Relaxed structures: Mn2FeNi

In Mn2FeNi, a fraction x of the Ni atoms was replaced by Co. Every composition used one cell of 12 atoms with 3 of these sites, and the atoms and the lattice relaxed.

Mn2FeNi (Cm), relaxed in PBEsol:
{"group": "Cm", "cell": {"a": 8.89, "b": 2.443, "c": 4.249, "beta": 118.27}, "sites": [["Fe", "2a", 0.1214, 0.5, 0.2905], ["Mn", "2a", 0.1261, 0, 0.7922], ["Mn", "2a", 0.3774, 0.5, 0.2111], ["Ni", "2a", 0.3751, 0, 0.7063]]}

Mn2FeNi (Cm), relaxed in r2SCAN:
{"group": "Cm", "cell": {"a": 8.921, "b": 2.443, "c": 4.265, "beta": 118.26}, "sites": [["Fe", "2a", 0.1215, 0.5, 0.2887], ["Mn", "2a", 0.1249, 0, 0.7898], ["Mn", "2a", 0.379, 0.5, 0.2141], ["Ni", "2a", 0.3746, 0, 0.7074]]}

Mn6Fe3Co2Ni (Cm), relaxed in r2SCAN:
{"group": "Cm", "cell": {"a": 8.902, "b": 7.299, "c": 4.268, "beta": 118.64}, "sites": [["Co", "4b", 0.4588, 0.1657, 0.2925], ["Fe", "2a", 0.2073, 0.5, 0.7084], ["Fe", "4b", 0.2116, 0.1674, 0.7118], ["Mn", "2a", 0.2112, 0, 0.2125], ["Mn", "2a", 0.4542, 0, 0.7843], ["Mn", "4b", 0.2081, 0.3329, 0.2107], ["Mn", "4b", 0.4557, 0.3325, 0.7871], ["Ni", "2a", 0.4587, 0.5, 0.2907]]}

Mn2FeCo (Cm), relaxed in PBEsol:
{"group": "Cm", "cell": {"a": 8.847, "b": 2.432, "c": 4.249, "beta": 118.65}, "sites": [["Co", "2a", 0.3749, 0, 0.0418], ["Fe", "2a", 0.1239, 0.5, 0.9571], ["Mn", "2a", 0.1244, 0, 0.4593], ["Mn", "2a", 0.3767, 0.5, 0.5418]]}

Mn2FeCo (Cm), relaxed in r2SCAN:
{"group": "Cm", "cell": {"a": 8.873, "b": 2.433, "c": 4.265, "beta": 118.66}, "sites": [["Co", "2a", 0.3746, 0, 0.0405], ["Fe", "2a", 0.1242, 0.5, 0.9584], ["Mn", "2a", 0.1234, 0, 0.4591], ["Mn", "2a", 0.3778, 0.5, 0.5421]]}
